Computed properties of Ir2Co7Ni (P3m1)

The starting structure is that of Co (P6_3/mmc), with 1/5 of the Co replaced by Ir and 1/10 of the Co replaced by Ni in one ordered arrangement.

How was it computed?
The geometry is from PBEsol (VASP, 450 eV cutoff) under symmetry constraints. Single-point runs followed with r2SCAN (GPAW). Values from the machine-learned potential PET-OMat-S follow a separate relaxation.

Computing times, on virtual CPUs of a shared AMD EPYC server
Method | k-points | One run
PBEsol (VASP) | 14×14×2 | not given
r2SCAN (GPAW) | 14×14×2 | 18 min on 8 CPUs
r2SCAN-L (VASP) | 14×14×2 | not given
PET-OMat-S | n/a | under 1 s on 1 CPU
PBEsol+DMFT (w2dynamics) | 20×20×2 | not given
One run is the wall time to compute the 10-atom cell from scratch, at fixed geometry with those k-points, plus any analysis of its bands, orbitals and charges, which differs between methods. DMFT's k-points and times are for primitive cells, which can have fewer atoms, and one run covers its bands and all the iterations of its loop.

The density of states is a broadened average over interpolated bands, and can be 20% or more from the value at the Fermi level itself. The spins were started parallel, and another order may lie lower. The k-mesh alone can make changes of about 3% in the density of states, so its trend here is hardly resolved.

What does the calculation predict?
Formation energy (eV/atom): PBEsol gives 0.068, PET-OMat-S gives 0.044
Spin moment per atom (μB): PBEsol gives 1.23, r2SCAN gives 1.44
Volume per atom (Å³): PBEsol gives 11.40, PET-OMat-S gives 11.85
Bulk modulus (GPa): PET-OMat-S gives 197
Density of states at E_F (states/eV per atom): PBEsol gives 1.10, r2SCAN gives 0.78

It has no band gap in PBEsol, and the states at the Fermi level are mainly Co d and Ir d. Dynamical mean-field theory (PBEsol+DMFT in w2dynamics; U = 7.3 eV and J = 0.88 eV on Co d; U = 8.5 eV and J = 0.93 eV on Ni d) describes the paramagnet at 600 K. Such results depend on U and J. The paramagnet is a Fermi liquid. It has a mass enhancement of 2.1 and unscreened d moments of up to 0.9 μB.

What is known of its stability?
At 0 K, PET-OMat-S finds no imaginary vibration at the zone centre. In PBEsol it is unstable against its elements.

Where are the atoms?
The crystal is trigonal (P3m1). Its primitive cell in POSCAR format:
Ir2Co7Ni
1.0
2.5651 0 0
-1.2825 2.2214 0
0 0 20.0113
Co Ni Ir
7 1 2
Direct
0.6667 0.3333 0.149
0.3333 0.6667 0.2447
0.6667 0.3333 0.3408
0.6667 0.3333 0.5524
0.3333 0.6667 0.6475
0.3333 0.6667 0.8596
0.6667 0.3333 0.9544
0.3333 0.6667 0.0518
0.3333 0.6667 0.4463
0.6667 0.3333 0.7535